Tetragonal Y2AuZn from first principles

This crystal was derived from Y2AgZn (P4/mmm) by replacing Ag by Au.

How was it computed?
r2SCAN: meta-GGA DFT (our DFT code), gave the structure
PBEsol: plane-wave DFT (our DFT code), relaxed for itself

Computing times, on virtual CPUs of a shared AMD EPYC server
Method | k-points | One run
r2SCAN (our DFT code) | 11×11×5 | 31 s on 1 CPU
PBEsol (our DFT code) | 11×11×5 | 18 s on 1 CPU
rSCAN (VASP) | 11×11×5 | not given
rMS-RPBEl (VASP) | 11×11×5 | not given
HSE06 (our DFT code) | 9×9×4 | 49 s on 2 CPUs
HSE12s (our DFT code) | 9×9×4 | 48 s on 2 CPUs
One run is the wall time to compute the 4-atom cell from scratch, at fixed geometry with those k-points, plus any analysis of its bands, orbitals and charges, which differs between methods.

The plasma energy is the unscreened one, from the bands' slopes on the Fermi surface, which was sampled on a fine grid of its own, and not on the k-mesh. It is not the plasmon's energy, which is shifted by transitions between bands. Among metals that have been measured, Drude fits to optical data mostly come within 10% of such values for simple and noble metals. They are up to about 40% lower for transition metals and their compounds, and lower still for strongly correlated ones. The mean over directions is a root mean square, and can be far from the value in any one direction: here the values in the basal plane and along c differ by a factor of up to 1.5. Spin-orbit coupling can matter with Au: in tests on metals with 5d elements, it lowered the plasma energy by 5% typically and 17% at most. The resistivity is only the part that phonons cause in a perfect, ordered crystal, by the Boltzmann equation with harmonic phonons and no thermal expansion. In tests, half of 74 compounds measured 1.1 to 2 times r2SCAN's value, or 1.2 to 2.1 times PBEsol's, in part from their defects. A quarter measured more, carbides often several times as much, and a few about a third less than was computed. Spin-orbit coupling is left out, and can matter with Au: in tests with Ta, W, Re, Ir and Pt, leaving it out put the resistivity 4 to 36% low. The mean over directions is the inverse of the mean conductivity, and is near a polycrystal's value.

Where are the atoms?
The crystal is tetragonal (P4/mmm). Its primitive cell in extended XYZ format, in Å:
4
Lattice="3.59 0 0 0 3.59 0 0 0 7.0646" pbc="T T T"
Zn 1.795 1.795 3.532
Y 0 0 1.774
Y 0 0 5.291
Au 1.795 1.795 0

What does the calculation predict?
Method | Formation energy (eV/atom) | Volume per atom (Å³) | Resistivity from phonons at 300 K (mean over directions), in μΩ cm | Drude plasma energy (mean over directions), in eV
r2SCAN | −0.677 | 22.76 | 37.6 | 3.81
PBEsol | −0.623 | 21.99 | 47.6 | 3.47

It has no band gap in r2SCAN. It has none in HSE06 or HSE12s either.

What is known of its stability?
At 0 K, r2SCAN finds no imaginary vibration in a supercell of 128 atoms.